Relaxed structures: Hg4Zn4S3Te5

A uniaxial stress strained Hg4Zn4S3Te5 along [1-100]. Positive strain is tensile. Indices refer to the conventional cell of the ordered crystal (P3m1). The atoms and the rest of the lattice relaxed, so that the only stress is the imposed one.

Hg4Zn4S3Te5 (P3m1), +1.2% uniaxial strain along [1-100], relaxed in PBEsol (VASP):
{"group": "Cm", "cell": {"a": 7.464, "b": 4.234, "c": 28.189, "beta": 90.03}, "sites": [["Hg", "2a", 0.166, 0.5, 0.0247], ["Hg", "2a", 0.1678, 0.5, 0.7407], ["Hg", "2a", 0.1683, 0.5, 0.2446], ["Hg", "2a", 0.3342, 0, 0.8826], ["S", "2a", 0.1645, 0.5, 0.584], ["S", "2a", 0.1657, 0.5, 0.1139], ["S", "2a", 0.3371, 0, 0.216], ["Te", "2a", 0.1635, 0.5, 0.3441], ["Te", "2a", 0.1643, 0.5, 0.8385], ["Te", "2a", 0.3356, 0, 0.4688], ["Te", "2a", 0.336, 0, 0.9804], ["Te", "2a", 0.3372, 0, 0.6968], ["Zn", "2a", 0.1667, 0.5, 0.5017], ["Zn", "2a", 0.3296, 0, 0.6035], ["Zn", "2a", 0.331, 0, 0.134], ["Zn", "2a", 0.3325, 0, 0.3756]]}

Hg4Zn4S3Te5 (P3m1), +2.4% uniaxial strain along [1-100], relaxed in PBEsol (VASP):
{"group": "Cm", "cell": {"a": 7.553, "b": 4.211, "c": 28.119, "beta": 90.09}, "sites": [["Hg", "2a", 0.1697, 0.5, 0.0244], ["Hg", "2a", 0.1702, 0.5, 0.2444], ["Hg", "2a", 0.1717, 0.5, 0.7405], ["Hg", "2a", 0.333, 0, 0.8824], ["S", "2a", 0.1614, 0.5, 0.5841], ["S", "2a", 0.1647, 0.5, 0.1139], ["S", "2a", 0.3404, 0, 0.2161], ["Te", "2a", 0.1593, 0.5, 0.3441], ["Te", "2a", 0.1606, 0.5, 0.8386], ["Te", "2a", 0.3375, 0, 0.469], ["Te", "2a", 0.3419, 0, 0.9804], ["Te", "2a", 0.3431, 0, 0.697], ["Zn", "2a", 0.167, 0.5, 0.5016], ["Zn", "2a", 0.323, 0, 0.6036], ["Zn", "2a", 0.3263, 0, 0.134], ["Zn", "2a", 0.3302, 0, 0.3755]]}

Hg4Zn4S3Te5 (P3m1), +3.6% uniaxial strain along [1-100], relaxed in PBEsol (VASP):
{"group": "Cm", "cell": {"a": 7.641, "b": 4.191, "c": 28.046, "beta": 90.18}, "sites": [["Hg", "2a", 0.1722, 0.5, 0.2443], ["Hg", "2a", 0.1733, 0.5, 0.0241], ["Hg", "2a", 0.1747, 0.5, 0.7404], ["Hg", "2a", 0.3335, 0, 0.8822], ["S", "2a", 0.1598, 0.5, 0.5842], ["S", "2a", 0.1638, 0.5, 0.1138], ["S", "2a", 0.3433, 0, 0.2163], ["Te", "2a", 0.155, 0.5, 0.3442], ["Te", "2a", 0.1584, 0.5, 0.8387], ["Te", "2a", 0.3399, 0, 0.4691], ["Te", "2a", 0.3476, 0, 0.9805], ["Te", "2a", 0.348, 0, 0.6972], ["Zn", "2a", 0.168, 0.5, 0.5016], ["Zn", "2a", 0.3158, 0, 0.6039], ["Zn", "2a", 0.3188, 0, 0.1342], ["Zn", "2a", 0.3278, 0, 0.3754]]}

Hg4Zn4S3Te5 (P3m1), +3.6% uniaxial strain along [1-100], other dimensions held, relaxed in PBEsol (VASP):
{"group": "Cm", "cell": {"a": 7.641, "b": 4.258, "c": 28.252, "beta": 90.0}, "sites": [["Hg", "2a", 0.1698, 0.5, 0.9763], ["Hg", "2a", 0.1702, 0.5, 0.2596], ["Hg", "2a", 0.1705, 0.5, 0.7558], ["Hg", "2a", 0.3347, 0, 0.118], ["S", "2a", 0.1628, 0.5, 0.4159], ["S", "2a", 0.1663, 0.5, 0.8866], ["S", "2a", 0.3399, 0, 0.7839], ["Te", "2a", 0.1603, 0.5, 0.6558], ["Te", "2a", 0.1624, 0.5, 0.161], ["Te", "2a", 0.3388, 0, 0.5309], ["Te", "2a", 0.3415, 0, 0.3022], ["Te", "2a", 0.3421, 0, 0.0195], ["Zn", "2a", 0.1686, 0.5, 0.4984], ["Zn", "2a", 0.319, 0, 0.3958], ["Zn", "2a", 0.3219, 0, 0.8657], ["Zn", "2a", 0.3309, 0, 0.6246]]}
